Relaxed structures: RuNi3

Shear strain was applied to RuNi3 between [001] and [100]. The strain is the decrease of the right angle between them, in hundredths of a radian. Indices refer to the conventional cell of the ordered crystal (Pmmn). On the hexagonal axes of the simpler crystal in which Ni and Ru aren't told apart, [001] is of the type <10-10> and [100] is of the type <0001>. Only the atoms relaxed in the strained cells.

RuNi3 (Pmmn), +1.12% shear strain between [001] and [100], relaxed in PBEsol (VASP):
{"group": "P2_1/m", "cell": {"a": 4.103, "b": 5.013, "c": 4.323, "beta": 90.64}, "sites": [["Ni", "2e", 0.249, 0.25, 0.8329], ["Ni", "4f", 0.2503, 0.0006, 0.3364], ["Ru", "2e", 0.25, 0.75, 0.8371]]}

RuNi3 (Pmmn), +2.25% shear strain between [001] and [100], relaxed in PBEsol (VASP):
{"group": "P2_1/m", "cell": {"a": 4.103, "b": 5.013, "c": 4.323, "beta": 91.29}, "sites": [["Ni", "2e", 0.2481, 0.25, 0.8327], ["Ni", "4f", 0.2507, 0.0006, 0.3362], ["Ru", "2e", 0.2501, 0.75, 0.8369]]}

RuNi3 (Pmmn), +3.38% shear strain between [001] and [100], relaxed in PBEsol (VASP):
{"group": "P2_1/m", "cell": {"a": 4.103, "b": 5.013, "c": 4.324, "beta": 91.94}, "sites": [["Ni", "2e", 0.2471, 0.25, 0.8323], ["Ni", "4f", 0.2511, 0.0006, 0.3358], ["Ru", "2e", 0.2501, 0.75, 0.8367]]}
